Relaxed structures: Ga2SSeTe

Films of Ga2SSeTe with (010) faces were cut to different thicknesses. Each has the bulk's composition, and bare surfaces. Indices refer to the conventional cell of the ordered crystal (Cc). The in-plane lattice was held at the bulk's, and all atoms relaxed.

Ga2SSeTe (Cc), relaxed in r2SCAN (VASP):
{"group": "Cc", "cell": {"a": 11.81, "b": 6.961, "c": 7.679, "beta": 121.21}, "sites": [["Ga", "4a", 0.0004, 0.0522, 0.0003], ["Ga", "4a", 0.338, 0.1139, 0.9959], ["S", "4a", 0.3051, 0.4083, 0.8661], ["Se", "4a", 0.1391, 0.084, 0.3759], ["Te", "4a", 0.4873, 0.0837, 0.3939]]}

Ga2SSeTe (Cc), relaxed in PBEsol (GPAW):
{"group": "Cc", "cell": {"a": 11.65, "b": 6.872, "c": 7.639, "beta": 121.33}, "sites": [["Ga", "4a", 0.0002, 0.0553, 0.0001], ["Ga", "4a", 0.3383, 0.1116, 0.9951], ["S", "4a", 0.2977, 0.4137, 0.8633], ["Se", "4a", 0.1397, 0.0961, 0.379], ["Te", "4a", 0.494, 0.0778, 0.3946]]}

The (010) surface of Ga2SSeTe (Cc), 6.9 Å film, relaxed in r2SCAN (VASP):
20
Lattice="10.2206 0.0331 0 -1.1956 7.5849 0 0 0 17.9938" pbc="T T F"
Te 9.655 0.459 5.532
Se 5.21 5.947 6.76
Se 6.128 2.347 6.989
S 2.498 3.016 7.09
Ga 8.535 1.933 7.306
Ga 7.709 6.306 7.272
Te -0.633 4.356 7.487
Ga 5.349 0.282 7.682
Ga 4.179 3.984 7.882
S 3.478 0.192 8.888
S 8.589 0.208 9.106
Ga 9.289 4 10.111
Ga 0.239 0.266 10.312
Te 4.477 4.373 10.507
Ga 3.424 1.916 10.688
Ga 2.598 6.289 10.722
S 7.608 3.032 10.904
Se 1.017 2.33 11.004
Se 0.099 5.931 11.234
Te 4.545 0.443 12.462

The (010) surface of Ga2SSeTe (Cc), 6.9 Å film, relaxed in PBEsol (GPAW):
20
Lattice="10.0751 0.0029 0 -1.2009 7.545 0 0 0 17.9938" pbc="T T F"
Te 9.51 0.436 5.529
Se 5.093 5.895 6.723
Se 6.01 2.368 6.929
Ga 8.435 1.911 7.326
S 2.339 2.941 7.261
Ga 7.618 6.208 7.272
Te -0.497 4.329 7.47
Ga 5.266 0.282 7.677
Ga 4.133 3.936 7.923
S 3.373 0.197 8.904
S 8.41 0.198 9.09
Ga 9.171 3.937 10.071
Ga 0.229 0.281 10.317
Te 4.541 4.331 10.524
Ga 3.398 1.91 10.668
S 7.377 2.943 10.732
Ga 2.58 6.206 10.722
Se 0.973 2.366 11.065
Se 0.055 5.893 11.27
Te 4.472 0.434 12.465

The (010) surface of Ga2SSeTe (Cc), 10.3 Å film, relaxed in r2SCAN (VASP):
30
Lattice="10.2206 0.0331 0 -1.1956 7.5849 0 0 0 21.4234" pbc="T T F"
Te 9.951 0.488 6.11
Se 5.472 5.763 6.562
S 2.691 2.779 6.789
Ga 5.37 0.06 7.191
Se 6.079 2.205 7.4
Ga 3.54 4.482 7.641
Ga 7.654 6.331 7.63
Ga 8.405 1.769 7.677
S 2.232 6.653 7.744
Te 9.315 4.307 7.931
S 8.439 0.087 9.566
Ga 2.545 6.609 10.027
Se 1.143 2.316 10.121
Te 4.376 4.773 10.244
Ga -0.547 4.09 10.51
Ga 0.05 0.297 10.913
Te 4.974 0.981 11.18
Se 0.545 6.108 11.302
Ga 3.143 2.817 11.396
S 7.841 3.879 11.857
Te 9.913 0.514 13.492
S 2.83 2.861 13.679
Ga 7.807 5.562 13.747
Ga 4.138 0.689 13.782
Ga 8.252 2.538 13.794
Se 5.481 5.998 14.023
Ga 4.772 3.852 14.232
S 2.093 6.571 14.634
Se 6.069 1.971 14.862
Te 9.353 4.281 15.314

The (010) surface of Ga2SSeTe (Cc), 10.3 Å film, relaxed in PBEsol (GPAW):
30
Lattice="10.0751 0.0029 0 -1.2009 7.545 0 0 0 21.4234" pbc="T T F"
Te 9.908 0.522 6.226
Se 5.328 5.778 6.558
S 2.737 2.589 6.986
Ga 5.171 0.103 7.258
Se 5.951 2.249 7.458
Ga 3.533 4.433 7.744
Ga 7.514 6.308 7.654
Ga 8.277 1.747 7.757
S 2.086 6.498 7.82
Te 9.183 4.297 7.935
S 8.245 0.044 9.616
Se 1.128 2.279 9.959
Ga 2.496 6.518 10.117
Te 4.395 4.753 10.313
Ga -0.533 4.068 10.509
Ga 0.067 0.296 10.914
Te 4.995 0.98 11.11
Ga 3.096 2.746 11.306
Se 0.528 6.051 11.465
S 7.644 3.817 11.807
Te 9.784 0.525 13.489
S 2.686 2.725 13.603
Ga 4.134 0.661 13.68
Ga 7.677 5.52 13.666
Ga 8.115 2.535 13.769
Se 5.351 6.021 13.966
Ga 4.571 3.875 14.165
S 2.137 6.361 14.438
Se 5.928 2.006 14.865
Te 9.308 4.294 15.198

The (010) surface of Ga2SSeTe (Cc), 13.7 Å film, relaxed in r2SCAN (VASP):
40
Lattice="10.2206 0.0331 0 -1.1956 7.5849 0 0 0 24.853" pbc="T T F"
Te 9.872 0.438 5.964
S 2.5 3.044 6.556
Se 5.402 5.75 6.637
Se 6.1 2.122 7.105
Ga 4.029 7.567 7.325
Ga 8.462 1.779 7.605
Ga 4.083 3.843 7.628
Ga 7.66 6.295 7.561
Te 9.414 4.299 7.683
S 1.98 7.21 7.997
S 8.445 0.096 9.463
Ga 2.462 6.416 10.015
Se 1.246 2.209 10.077
Te 4.36 4.606 10.183
Ga -0.529 3.935 10.262
Ga 0.039 0.247 10.856
S 7.74 3.431 11.193
Se 0.421 5.946 11.268
Te 4.817 0.784 11.428
Ga 3.096 2.762 11.583
Ga 8.206 2.778 13.27
Te 9.927 0.8 13.425
Se 5.531 5.963 13.585
S 2.63 3.414 13.66
Ga 5.149 0.263 13.997
Ga 4.582 3.952 14.591
Te 9.47 4.622 14.67
Se 6.356 2.226 14.776
Ga 7.573 6.432 14.838
S 3.335 0.079 15.39
S 7.091 7.227 16.856
Ga 3.352 1.762 17.248
Ga 9.193 3.859 17.225
Te 4.303 4.283 17.17
Ga 2.55 6.279 17.292
Ga -1.081 7.551 17.528
Se 0.99 2.105 17.748
Se 0.292 5.733 18.216
S 7.61 3.061 18.297
Te 4.762 0.421 18.889

The (010) surface of Ga2SSeTe (Cc), 13.7 Å film, relaxed in PBEsol (GPAW):
40
Lattice="10.0751 0.0029 0 -1.2009 7.545 0 0 0 24.853" pbc="T T F"
Te 9.776 0.421 6.065
Se 5.287 5.687 6.648
S 2.282 3.035 6.748
Se 5.987 2.129 7.084
Ga 3.916 7.51 7.363
Ga 7.537 6.22 7.638
Ga 8.358 1.761 7.701
Ga 4.019 3.785 7.716
Te 9.349 4.273 7.686
S 1.837 7.171 8.039
S 8.257 0.082 9.527
Se 1.278 2.163 10.002
Ga 2.417 6.367 10.06
Te 4.356 4.6 10.242
Ga -0.492 3.895 10.262
Ga 0.046 0.261 10.9
S 7.591 3.312 11.147
Te 4.822 0.795 11.39
Se 0.399 5.892 11.364
Ga 3.062 2.732 11.588
Ga 8.099 2.733 13.265
Te 9.859 0.797 13.463
Se 5.437 5.894 13.489
S 2.553 3.311 13.706
Ga 5.083 0.263 13.953
Ga 4.545 3.897 14.591
Te -0.681 4.598 14.611
Ga 7.455 6.369 14.793
Se 6.316 2.165 14.851
S 3.219 0.081 15.326
S 6.875 7.173 16.814
Ga 9.057 3.786 17.137
Ga 3.32 1.76 17.152
Te 4.311 4.272 17.167
Ga 2.499 6.219 17.215
Ga -1.122 7.509 17.49
Se 0.95 2.127 17.769
S 7.32 3.037 18.105
Se 0.25 5.685 18.205
Te 4.738 0.42 18.788
